Relaxed structures: TaWMoN3

In strained TaWMoN3, one W atom in 4 was replaced by Nb, Pb or Bi. All runs used one cell of 24 atoms, in which the atoms and the lattice normal to the strained plane relaxed.

TaWMoN3 (R3), under +0.75% of biaxial strain in the (0001) plane, relaxed in PBE:
{"group": "R3", "cell": {"a": 5.068, "c": 8.577}, "sites": [["Mo", "3a", 0, 0, 0.4999], ["N", "9b", 0.0043, 0.3375, 0.6668], ["Ta", "3a", 0, 0, 0.8323], ["W", "3a", 0, 0, 0.1673]]}

Nb substituting for W in TaWMoN3 (R3), under +0.75% of biaxial strain in the (0001) plane, 1 in 4, relaxed in PBE:
{"group": "R3", "cell": {"a": 10.135, "c": 8.587}, "sites": [["Mo", "3a", 0, 0, 0.5], ["Mo", "9b", 0.0007, 0.5005, 0.4998], ["N", "9b", 0.0004, 0.8337, 0.9986], ["N", "9b", 0.002, 0.3335, 0.334], ["N", "9b", 0.0032, 0.8323, 0.3346], ["N", "9b", 0.1667, 0.6683, 0.3333], ["Nb", "3a", 0, 0, 0.1679], ["Ta", "3a", 0, 0, 0.8324], ["Ta", "9b", 0.1674, 0.3348, 0.1659], ["W", "9b", 0.1668, 0.3338, 0.5004]]}

Pb substituting for W in TaWMoN3 (R3), under +0.75% of biaxial strain in the (0001) plane, 1 in 4, relaxed in PBE:
{"group": "R3", "cell": {"a": 10.135, "c": 8.852}, "sites": [["Mo", "3a", 0, 0, 0.5071], ["Mo", "9b", 0.0063, 0.5021, 0.4931], ["N", "9b", 0.001, 0.8253, 0.9754], ["N", "9b", 0.0017, 0.3344, 0.0003], ["N", "9b", 0.0046, 0.8275, 0.3619], ["N", "9b", 0.1672, 0.6712, 0.3318], ["Pb", "3a", 0, 0, 0.1696], ["Ta", "3a", 0, 0, 0.8272], ["Ta", "9b", 0.0015, 0.4999, 0.8345], ["W", "9b", 0.1649, 0.8311, 0.5017]]}

Bi substituting for W in TaWMoN3 (R3), under +0.75% of biaxial strain in the (0001) plane, 1 in 4, relaxed in PBE:
{"group": "R3", "cell": {"a": 10.135, "c": 8.842}, "sites": [["Bi", "3a", 0, 0, 0.1695], ["Mo", "3a", 0, 0, 0.5066], ["Mo", "9b", 0.0071, 0.5017, 0.4935], ["N", "9b", 0.0013, 0.3343, 0.0007], ["N", "9b", 0.0019, 0.8266, 0.9774], ["N", "9b", 0.0055, 0.828, 0.3594], ["N", "9b", 0.1673, 0.6707, 0.3316], ["Ta", "3a", 0, 0, 0.8272], ["Ta", "9b", 0.1658, 0.3341, 0.1677], ["W", "9b", 0.1646, 0.8304, 0.5019]]}
